Relaxed structures: MnTe

A uniaxial stress strained MnTe along [1-100]. Positive strain is tensile. The atoms and the rest of the lattice relaxed, so that the only stress is the imposed one.

MnTe (P63/mmc), -1% uniaxial strain along [1-100], spin-polarized, relaxed in PBE (GPAW):
{"group": "Cmcm", "cell": {"a": 4.097, "b": 7.009, "c": 6.426}, "sites": [["Mn", "4a", 0, 0, 0], ["Te", "4c", 0, 0.3339, 0.75]]}

MnTe (P63/mmc), -0.5% uniaxial strain along [1-100], spin-polarized, relaxed in PBE (GPAW):
{"group": "Cmcm", "cell": {"a": 4.092, "b": 7.044, "c": 6.415}, "sites": [["Mn", "4a", 0, 0, 0], ["Te", "4c", 0, 0.3336, 0.75]]}

MnTe (P63/mmc), +0.5% uniaxial strain along [1-100], spin-polarized, relaxed in PBE (GPAW):
{"group": "Cmcm", "cell": {"a": 4.082, "b": 7.115, "c": 6.394}, "sites": [["Mn", "4a", 0, 0, 0], ["Te", "4c", 0, 0.3331, 0.25]]}

MnTe (P63/mmc), +1% uniaxial strain along [1-100], spin-polarized, relaxed in PBE (GPAW):
{"group": "Cmcm", "cell": {"a": 4.077, "b": 7.15, "c": 6.384}, "sites": [["Mn", "4a", 0, 0, 0], ["Te", "4c", 0, 0.3329, 0.25]]}

MnTe (P63/mmc), +1% uniaxial strain along [1-100], other dimensions held, spin-polarized, relaxed in PBE (GPAW):
{"group": "Cmcm", "cell": {"a": 4.087, "b": 7.15, "c": 6.404}, "sites": [["Mn", "4a", 0, 0, 0], ["Te", "4c", 0, 0.333, 0.25]]}
